Relaxed structures: CaSn2O4

In CaSn2O4, one Sn atom in 8 (6-fold site) was replaced by Ga, Ge or Sb. All runs used one cell of 28 atoms, in which the atoms and the lattice relaxed.

CaSn2O4 (Imma), relaxed in r2SCAN (our DFT code):
{"group": "Imma", "cell": {"a": 6.242, "b": 7.549, "c": 9.138}, "sites": [["Ca", "4a", 0, 0, 0], ["O", "8h", 0, 0.0687, 0.2475], ["O", "8i", 0.2451, 0.25, 0.0195], ["Sn", "4c", 0.25, 0.25, 0.25], ["Sn", "4e", 0, 0.25, 0.6297]]}

CaSn2O4 (Imma), relaxed in PBEsol (our DFT code):
{"group": "Imma", "cell": {"a": 6.262, "b": 7.45, "c": 9.127}, "sites": [["Ca", "4a", 0, 0, 0], ["O", "8h", 0, 0.0645, 0.2485], ["O", "8i", 0.2422, 0.25, 0.019], ["Sn", "4c", 0.25, 0.25, 0.25], ["Sn", "4e", 0, 0.25, 0.6304]]}

CaSn2O4 (Imma), relaxed in PBEsol+D3(BJ) (VASP):
{"group": "Imma", "cell": {"a": 6.233, "b": 7.376, "c": 9.002}, "sites": [["Ca", "4a", 0, 0, 0], ["O", "8h", 0, 0.0617, 0.2509], ["O", "8i", 0.241, 0.25, 0.0168], ["Sn", "4c", 0.25, 0.25, 0.25], ["Sn", "4e", 0, 0.25, 0.6361]]}

Ga substituting for Sn (6-fold site) in CaSn2O4 (Imma), 1 in 8, relaxed in r2SCAN (our DFT code):
{"group": "P2/m", "cell": {"a": 6.193, "b": 7.326, "c": 9.038, "beta": 91.62}, "sites": [["Ca", "4o", 0.2396, 0.2529, 0.243], ["Ga", "1b", 0, 0.5, 0], ["O", "2m", 0.0103, 0, 0.7377], ["O", "2m", 0.4906, 0, 0.2662], ["O", "2n", 0.0079, 0.5, 0.2221], ["O", "2n", 0.4921, 0.5, 0.2312], ["O", "4o", 0.2453, 0.3127, 0.9936], ["O", "4o", 0.2489, 0.1853, 0.4948], ["Sn", "1c", 0, 0, 0.5], ["Sn", "1e", 0.5, 0.5, 0], ["Sn", "1g", 0.5, 0, 0.5], ["Sn", "2m", 0.2685, 0, 0.8881], ["Sn", "2n", 0.2375, 0.5, 0.6254]]}

Ga substituting for Sn (6-fold site) in CaSn2O4 (Imma), 1 in 8, relaxed in PBEsol (our DFT code):
{"group": "P2/m", "cell": {"a": 6.214, "b": 7.257, "c": 9.028, "beta": 91.77}, "sites": [["Ca", "4o", 0.2403, 0.2527, 0.243], ["Ga", "1b", 0, 0.5, 0], ["O", "2m", 0.007, 0, 0.7373], ["O", "2m", 0.4876, 0, 0.266], ["O", "2n", 0.0107, 0.5, 0.2228], ["O", "2n", 0.4911, 0.5, 0.2325], ["O", "4o", 0.245, 0.3104, 0.9938], ["O", "4o", 0.249, 0.1892, 0.496], ["Sn", "1c", 0, 0, 0.5], ["Sn", "1e", 0.5, 0.5, 0], ["Sn", "1g", 0.5, 0, 0.5], ["Sn", "2m", 0.2682, 0, 0.888], ["Sn", "2n", 0.2356, 0.5, 0.6248]]}

Ge substituting for Sn (6-fold site) in CaSn2O4 (Imma), 1 in 8, relaxed in r2SCAN (our DFT code):
{"group": "P2/m", "cell": {"a": 6.145, "b": 7.532, "c": 9.055, "beta": 90.67}, "sites": [["Ca", "4o", 0.243, 0.2501, 0.2452], ["Ge", "1b", 0, 0.5, 0], ["O", "2m", 0.0002, 0, 0.2668], ["O", "2m", 0.4931, 0, 0.2671], ["O", "2n", 0.0058, 0.5, 0.2156], ["O", "2n", 0.4927, 0.5, 0.2305], ["O", "4o", 0.2328, 0.3275, 0.9989], ["O", "4o", 0.2496, 0.1831, 0.4963], ["Sn", "1c", 0, 0, 0.5], ["Sn", "1e", 0.5, 0.5, 0], ["Sn", "1g", 0.5, 0, 0.5], ["Sn", "2m", 0.2548, 0, 0.885], ["Sn", "2n", 0.2408, 0.5, 0.6258]]}

Ge substituting for Sn (6-fold site) in CaSn2O4 (Imma), 1 in 8, relaxed in PBEsol (our DFT code):
{"group": "P2/m", "cell": {"a": 6.166, "b": 7.437, "c": 9.043, "beta": 90.83}, "sites": [["Ca", "4o", 0.2437, 0.2501, 0.2452], ["Ge", "1b", 0, 0.5, 0], ["O", "2m", 0.0026, 0, 0.2662], ["O", "2m", 0.49, 0, 0.2666], ["O", "2n", 0.009, 0.5, 0.2158], ["O", "2n", 0.491, 0.5, 0.2314], ["O", "4o", 0.2332, 0.3236, 0.9982], ["O", "4o", 0.2496, 0.1872, 0.4973], ["Sn", "1c", 0, 0, 0.5], ["Sn", "1e", 0.5, 0.5, 0], ["Sn", "1g", 0.5, 0, 0.5], ["Sn", "2m", 0.2556, 0, 0.886], ["Sn", "2n", 0.2393, 0.5, 0.6248]]}

Ge substituting for Sn (6-fold site) in CaSn2O4 (Imma), 1 in 8, relaxed in HSE06 (our DFT code):
{"group": "P2/m", "cell": {"a": 6.136, "b": 7.557, "c": 9.065, "beta": 90.68}, "sites": [["Ca", "4o", 0.2429, 0.2502, 0.2452], ["Ge", "1b", 0, 0.5, 0], ["O", "2m", 0.0006, 0, 0.7327], ["O", "2m", 0.494, 0, 0.2676], ["O", "2n", 0.0048, 0.5, 0.2153], ["O", "2n", 0.4937, 0.5, 0.2298], ["O", "4o", 0.2331, 0.3288, 0.9998], ["O", "4o", 0.2495, 0.1815, 0.4955], ["Sn", "1c", 0, 0, 0.5], ["Sn", "1e", 0.5, 0.5, 0], ["Sn", "1g", 0.5, 0, 0.5], ["Sn", "2m", 0.2549, 0, 0.8834], ["Sn", "2n", 0.241, 0.5, 0.6273]]}

Sb substituting for Sn (6-fold site) in CaSn2O4 (Imma), 1 in 8, relaxed in r2SCAN (our DFT code):
{"group": "P2/m", "cell": {"a": 6.253, "b": 7.586, "c": 9.13, "beta": 90.13}, "sites": [["Ca", "4o", 0.2496, 0.2503, 0.2516], ["O", "2m", 0.0056, 0, 0.2305], ["O", "2m", 0.499, 0, 0.2313], ["O", "2n", 0.0059, 0.5, 0.2703], ["O", "2n", 0.4938, 0.5, 0.27], ["O", "4o", 0.2498, 0.3191, 0.4988], ["O", "4o", 0.2498, 0.1814, 0.0026], ["Sb", "1d", 0.5, 0, 0], ["Sn", "1a", 0, 0, 0], ["Sn", "1f", 0, 0.5, 0.5], ["Sn", "1h", 0.5, 0.5, 0.5], ["Sn", "2m", 0.2442, 0, 0.6141], ["Sn", "2n", 0.2499, 0.5, 0.8792]]}

Sb substituting for Sn (6-fold site) in CaSn2O4 (Imma), 1 in 8, relaxed in PBEsol (our DFT code):
{"group": "P2/m", "cell": {"a": 6.276, "b": 7.484, "c": 9.113, "beta": 90.21}, "sites": [["Ca", "4o", 0.2493, 0.2503, 0.2514], ["O", "2m", 0.009, 0, 0.2311], ["O", "2m", 0.4955, 0, 0.2339], ["O", "2n", 0.0083, 0.5, 0.2695], ["O", "2n", 0.4909, 0.5, 0.2693], ["O", "4o", 0.2476, 0.1871, 0.0013], ["O", "4o", 0.2497, 0.315, 0.4997], ["Sb", "1d", 0.5, 0, 0], ["Sn", "1a", 0, 0, 0], ["Sn", "1f", 0, 0.5, 0.5], ["Sn", "1h", 0.5, 0.5, 0.5], ["Sn", "2m", 0.244, 0, 0.6134], ["Sn", "2n", 0.2501, 0.5, 0.8805]]}

Sb substituting for Sn (6-fold site) in CaSn2O4 (Imma), 1 in 8, relaxed in PBEsol+D3(BJ) (VASP):
{"group": "P2/m", "cell": {"a": 6.234, "b": 7.405, "c": 8.991, "beta": 90.33}, "sites": [["Ca", "4o", 0.2495, 0.2506, 0.2511], ["O", "2m", 0.0106, 0, 0.2326], ["O", "2m", 0.4955, 0, 0.2343], ["O", "2n", 0.0087, 0.5, 0.2672], ["O", "2n", 0.4898, 0.5, 0.267], ["O", "4o", 0.2492, 0.1897, 0.9988], ["O", "4o", 0.2497, 0.3117, 0.5018], ["Sb", "1d", 0.5, 0, 0], ["Sn", "1a", 0, 0, 0], ["Sn", "1f", 0, 0.5, 0.5], ["Sn", "1h", 0.5, 0.5, 0.5], ["Sn", "2m", 0.243, 0, 0.6072], ["Sn", "2n", 0.2513, 0.5, 0.8872]]}

Sb substituting for Sn (6-fold site) in CaSn2O4 (Imma), 1 in 8, relaxed in HSE06 (our DFT code):
{"group": "P2/m", "cell": {"a": 6.243, "b": 7.615, "c": 9.142, "beta": 90.17}, "sites": [["Ca", "4o", 0.25, 0.2506, 0.2515], ["O", "2m", 0.0052, 0, 0.2295], ["O", "2m", 0.4991, 0, 0.7701], ["O", "2n", 0.005, 0.5, 0.271], ["O", "2n", 0.4951, 0.5, 0.2707], ["O", "4o", 0.2498, 0.3207, 0.4977], ["O", "4o", 0.2508, 0.1792, 0.0034], ["Sb", "1d", 0.5, 0, 0], ["Sn", "1a", 0, 0, 0], ["Sn", "1f", 0, 0.5, 0.5], ["Sn", "1h", 0.5, 0.5, 0.5], ["Sn", "2m", 0.2431, 0, 0.616], ["Sn", "2n", 0.2497, 0.5, 0.8776]]}
